Relaxed structures: InGa3Se2S2

One point defect at a time was put into InGa3Se2S2: Ga vacancy (next to 1 In and 3 S); In vacancy. The perfect cell has 48 atoms. Its lattice was held, and the atoms relaxed.

A neutral Ga vacancy (next to 1 In and 3 S) in InGa3Se2S2 (P-3m1), 48-atom cell, spin-polarized, relaxed in r2SCAN+D3(BJ):
{"group": "P31m", "cell": {"a": 6.454, "c": 32.149}, "sites": [["Ga", "1a", 0, 0, 0.8366], ["Ga", "1a", 0, 0, 0.9126], ["Ga", "2b", "1/3", "2/3", 0.3269], ["Ga", "2b", "1/3", "2/3", 0.8366], ["Ga", "2b", "1/3", "2/3", 0.9126], ["Ga", "3c", 0, 0.3332, 0.1726], ["Ga", "3c", 0, 0.334, 0.0966], ["Ga", "3c", 0, 0.3344, 0.6686], ["In", "1a", 0, 0, 0.3681], ["In", "2b", "1/3", "2/3", 0.4076], ["In", "3c", 0, 0.3351, 0.5871], ["S", "1a", 0, 0, 0.2035], ["S", "1a", 0, 0, 0.6997], ["S", "2b", "1/3", "2/3", 0.2039], ["S", "2b", "1/3", "2/3", 0.7003], ["S", "3c", 0, 0.3108, 0.3071], ["S", "3c", 0, 0.3333, 0.8053], ["Se", "1a", 0, 0, 0.0603], ["Se", "1a", 0, 0, 0.5433], ["Se", "2b", "1/3", "2/3", 0.06], ["Se", "2b", "1/3", "2/3", 0.5422], ["Se", "3c", 0, 0.2803, 0.4377], ["Se", "3c", 0, 0.3333, 0.949]]}

A neutral Ga vacancy (next to 1 In and 3 S) in InGa3Se2S2 (P-3m1), 48-atom cell, spin-polarized, relaxed in rVV10:
{"group": "P31m", "cell": {"a": 6.6, "c": 32.085}, "sites": [["Ga", "1a", 0, 0, 0.836], ["Ga", "1a", 0, 0, 0.9137], ["Ga", "2b", "1/3", "2/3", 0.326], ["Ga", "2b", "1/3", "2/3", 0.836], ["Ga", "2b", "1/3", "2/3", 0.9137], ["Ga", "3c", 0, 0.3328, 0.1728], ["Ga", "3c", 0, 0.3337, 0.0951], ["Ga", "3c", 0, 0.3346, 0.6701], ["In", "1a", 0, 0, 0.3668], ["In", "2b", "1/3", "2/3", 0.409], ["In", "3c", 0, 0.3358, 0.5868], ["S", "1a", 0, 0, 0.2044], ["S", "1a", 0, 0, 0.7018], ["S", "2b", "1/3", "2/3", 0.2045], ["S", "2b", "1/3", "2/3", 0.7025], ["S", "3c", 0, 0.3145, 0.3048], ["S", "3c", 0, 0.3333, 0.8042], ["Se", "1a", 0, 0, 0.0577], ["Se", "1a", 0, 0, 0.5423], ["Se", "2b", "1/3", "2/3", 0.0576], ["Se", "2b", "1/3", "2/3", 0.5408], ["Se", "3c", 0, 0.2797, 0.4396], ["Se", "3c", 0, 0.3333, 0.9511]]}

A neutral In vacancy in InGa3Se2S2 (P-3m1), 48-atom cell, relaxed in r2SCAN+D3(BJ):
{"group": "P31m", "cell": {"a": 6.454, "c": 32.149}, "sites": [["Ga", "1a", 0, 0, 0.0879], ["Ga", "1a", 0, 0, 0.1637], ["Ga", "1a", 0, 0, 0.7031], ["Ga", "2b", "1/3", "2/3", 0.0879], ["Ga", "2b", "1/3", "2/3", 0.1637], ["Ga", "2b", "1/3", "2/3", 0.668], ["Ga", "3c", 0, 0.6652, 0.8345], ["Ga", "3c", 0, 0.6655, 0.3258], ["Ga", "3c", 0, 0.6681, 0.9103], ["In", "2b", "1/3", "2/3", 0.5856], ["In", "3c", 0, 0.6643, 0.4071], ["S", "1a", 0, 0, 0.2946], ["S", "1a", 0, 0, 0.8027], ["S", "2b", "1/3", "2/3", 0.294], ["S", "2b", "1/3", "2/3", 0.8034], ["S", "3c", 0, 0.6563, 0.7066], ["S", "3c", 0, 0.6667, 0.1945], ["Se", "1a", 0, 0, 0.4504], ["Se", "1a", 0, 0, 0.9469], ["Se", "2b", "1/3", "2/3", 0.4518], ["Se", "2b", "1/3", "2/3", 0.9462], ["Se", "3c", 0, 0.6666, 0.0513], ["Se", "3c", 0, 0.7221, 0.5552]]}

A neutral In vacancy in InGa3Se2S2 (P-3m1), 48-atom cell, relaxed in rVV10:
{"group": "P31m", "cell": {"a": 6.6, "c": 32.085}, "sites": [["Ga", "1a", 0, 0, 0.0872], ["Ga", "1a", 0, 0, 0.1646], ["Ga", "1a", 0, 0, 0.7053], ["Ga", "2b", "1/3", "2/3", 0.0872], ["Ga", "2b", "1/3", "2/3", 0.1646], ["Ga", "2b", "1/3", "2/3", 0.6683], ["Ga", "3c", 0, 0.6637, 0.8341], ["Ga", "3c", 0, 0.6651, 0.3246], ["Ga", "3c", 0, 0.6678, 0.9115], ["In", "2b", "1/3", "2/3", 0.584], ["In", "3c", 0, 0.6634, 0.4076], ["S", "1a", 0, 0, 0.2929], ["S", "1a", 0, 0, 0.8022], ["S", "2b", "1/3", "2/3", 0.2921], ["S", "2b", "1/3", "2/3", 0.8023], ["S", "3c", 0, 0.6572, 0.7076], ["S", "3c", 0, 0.6668, 0.196], ["Se", "1a", 0, 0, 0.4513], ["Se", "1a", 0, 0, 0.9489], ["Se", "2b", "1/3", "2/3", 0.4532], ["Se", "2b", "1/3", "2/3", 0.9485], ["Se", "3c", 0, 0.6666, 0.0498], ["Se", "3c", 0, 0.724, 0.5534]]}
